Crystal record: MgHg2ZnS4 (Pmm2)

The starting structure is that of ZnS (F-43m), with 1/2 of the Zn replaced by Hg and 1/4 of the Zn replaced by Mg in one ordered arrangement.

Method
We optimised the atoms and lattice with plane-wave PBEsol in VASP, keeping the symmetry. For comparison we relaxed it with the machine-learned potential MACE-MPA-0+D3(BJ).

Computing times, on virtual CPUs of a shared server
Method | k-points | One run
PBEsol (VASP) | 7×7×3 | not given
r2SCAN (GPAW) | 7×7×3 | 4.6 min on 6 CPUs
HSE06 (VASP) | 4×4×1 | not given
MACE-MPA-0+D3(BJ) | n/a | under 1 s on 1 CPU
One run is the wall time to compute the 8-atom cell from scratch, at fixed geometry with those k-points, plus any analysis of its bands, orbitals and charges, which differs between methods.

The formation energy's elemental references include the S8 molecule.

Properties
Method | Formation energy (eV/atom) | Bulk modulus (GPa) | Shear modulus (GPa)
PBEsol | −0.627 | 64 | 19
MACE-MPA-0+D3(BJ) | −0.679 | 61 | 16

Stability
At 0 K, PBEsol finds no imaginary vibration at the zone centre.

Structure
The crystal is orthorhombic (Pmm2). Its primitive cell in fractional coordinates:
a, b, c = 4.013, 4.022, 11.435 Å; α, β, γ = 90°, 90°, 90°
Mg 0.5 0.5 0.7372
S 0.5 0 0.3991
S 0 0.5 0.6146
S 0.5 0 0.8572
S 0 0.5 0.128
Zn 0 0 0.5067
Hg 0 0 0.9932
Hg 0.5 0.5 0.2639

Mg has 4 S at 2.43 to 2.45 Å; Zn has 4 S at 2.35 to 2.36 Å; Hg has 4 S at 2.53 to 2.54 Å.